Relaxed structures: SnSi3Ge4

Shear strain was applied to SnSi3Ge4 between [001] and [110]. The strain is the decrease of the right angle between them, in hundredths of a radian. Only the atoms relaxed in the strained cells.

SnSi3Ge4 (I-42m), relaxed in PBEsol (our DFT code):
{"group": "I-42m", "cell": {"a": 5.678, "c": 11.328}, "sites": [["Ge", "8i", 0.2335, 0.2335, 0.131], ["Si", "2a", 0, 0, 0], ["Si", "4d", 0, 0.5, 0.25], ["Sn", "2b", 0, 0, 0.5]]}

SnSi3Ge4 (I-42m), relaxed in PBE (VASP):
{"group": "I-42m", "cell": {"a": 5.761, "c": 11.495}, "sites": [["Ge", "8i", 0.2335, 0.2335, 0.1309], ["Si", "2a", 0, 0, 0], ["Si", "4d", 0, 0.5, 0.25], ["Sn", "2b", 0, 0, 0.5]]}

SnSi3Ge4 (I-42m), +1.2% shear strain between [001] and [110], relaxed in PBEsol (our DFT code):
{"group": "Cm", "cell": {"a": 8.029, "b": 8.029, "c": 6.904, "beta": 124.87}, "sites": [["Ge", "2a", 0.3642, 0, 0.2619], ["Ge", "2a", 0.3974, 0.5, 0.2622], ["Ge", "4b", 0.3681, 0.2665, 0.738], ["Si", "2a", 0.0008, 0, 0], ["Si", "4b", 0.0001, 0.2502, 0.5], ["Sn", "2a", 0.0012, 0.5, 0]]}

SnSi3Ge4 (I-42m), +1.2% shear strain between [001] and [110], relaxed in PBE (VASP):
{"group": "Cm", "cell": {"a": 8.145, "b": 8.145, "c": 7.004, "beta": 124.86}, "sites": [["Ge", "2a", 0.3641, 0, 0.2617], ["Ge", "2a", 0.3972, 0.5, 0.262], ["Ge", "4b", 0.3682, 0.2665, 0.7382], ["Si", "2a", 0.0007, 0, 0], ["Si", "4b", 0.0001, 0.2501, 0.5], ["Sn", "2a", 0.0011, 0.5, 0]]}

SnSi3Ge4 (I-42m), +2.4% shear strain between [001] and [110], relaxed in PBEsol (our DFT code):
{"group": "Cm", "cell": {"a": 8.03, "b": 8.029, "c": 6.864, "beta": 124.41}, "sites": [["Ge", "2a", 0.3639, 0, 0.2618], ["Ge", "2a", 0.3973, 0.5, 0.2624], ["Ge", "4b", 0.3672, 0.2665, 0.738], ["Si", "2a", 0.0016, 0, 0.9999], ["Si", "4b", 0.0002, 0.2503, 0.5], ["Sn", "2a", 0.0024, 0.5, 0]]}

SnSi3Ge4 (I-42m), +2.4% shear strain between [001] and [110], relaxed in PBE (VASP):
{"group": "Cm", "cell": {"a": 8.145, "b": 8.145, "c": 6.964, "beta": 124.4}, "sites": [["Ge", "2a", 0.3638, 0, 0.2616], ["Ge", "2a", 0.3971, 0.5, 0.2622], ["Ge", "4b", 0.3674, 0.2665, 0.7382], ["Si", "2a", 0.0014, 0, 0.9999], ["Si", "4b", 0.0003, 0.2503, 0.5], ["Sn", "2a", 0.0022, 0.5, 0.9999]]}

SnSi3Ge4 (I-42m), +3.6% shear strain between [001] and [110], relaxed in PBEsol (our DFT code):
{"group": "Cm", "cell": {"a": 8.031, "b": 8.029, "c": 6.825, "beta": 123.95}, "sites": [["Ge", "2a", 0.3635, 0, 0.2617], ["Ge", "2a", 0.3972, 0.5, 0.2626], ["Ge", "4b", 0.3663, 0.2665, 0.7381], ["Si", "2a", 0.0024, 0, 0.9997], ["Si", "4b", 0.0003, 0.2505, 0.4999], ["Sn", "2a", 0.0037, 0.5, 0.9999]]}

SnSi3Ge4 (I-42m), +3.6% shear strain between [001] and [110], relaxed in PBE (VASP):
{"group": "Cm", "cell": {"a": 8.146, "b": 8.145, "c": 6.925, "beta": 123.94}, "sites": [["Ge", "2a", 0.3635, 0, 0.2615], ["Ge", "2a", 0.3969, 0.5, 0.2624], ["Ge", "4b", 0.3667, 0.2664, 0.7383], ["Si", "2a", 0.0021, 0, 0.9998], ["Si", "4b", 0.0004, 0.2505, 0.4999], ["Sn", "2a", 0.0033, 0.5, 0.9999]]}

SnSi3Ge4 (I-42m), +3.6% shear strain between [001] and [110], relaxed in r2SCAN (our DFT code):
{"group": "Cm", "cell": {"a": 8.042, "b": 8.04, "c": 6.837, "beta": 123.94}, "sites": [["Ge", "2a", 0.3636, 0, 0.2615], ["Ge", "2a", 0.3967, 0.5, 0.2622], ["Ge", "4b", 0.3668, 0.2663, 0.7384], ["Si", "2a", 0.0021, 0, 0.9998], ["Si", "4b", 0.0004, 0.2504, 0.4999], ["Sn", "2a", 0.0033, 0.5, 0.9999]]}
